Relaxed structures: Ti

In pure Ti at 2 GPa, every Ti atom was replaced by Fe, Nb or Ta. Each began in the structure of Ti, and the atoms and the lattice relaxed at 2 GPa within its symmetry.

Ti (Im-3m), at 2 GPa, relaxed in PBEsol (Quantum ESPRESSO):
{"group": "Im-3m", "cell": {"a": 3.191}, "sites": [["Ti", "2a", 0, 0, 0]]}

Fe (Im-3m), at 2 GPa, spin-polarized, relaxed in r2SCAN (VASP):
{"group": "Im-3m", "cell": {"a": 2.849}, "sites": [["Fe", "2a", 0, 0, 0]]}

Nb (Im-3m), at 2 GPa, relaxed in PBE (VASP):
{"group": "Im-3m", "cell": {"a": 3.292}, "sites": [["Nb", "2a", 0, 0, 0]]}

Nb (Im-3m), at 2 GPa, relaxed in r2SCAN (VASP):
{"group": "Im-3m", "cell": {"a": 3.307}, "sites": [["Nb", "2a", 0, 0, 0]]}

Ta (Im-3m), at 2 GPa, relaxed in PBE (VASP):
{"group": "Im-3m", "cell": {"a": 3.31}, "sites": [["Ta", "2a", 0, 0, 0]]}

Ta (Im-3m), at 2 GPa, relaxed in r2SCAN (VASP):
{"group": "Im-3m", "cell": {"a": 3.3}, "sites": [["Ta", "2a", 0, 0, 0]]}
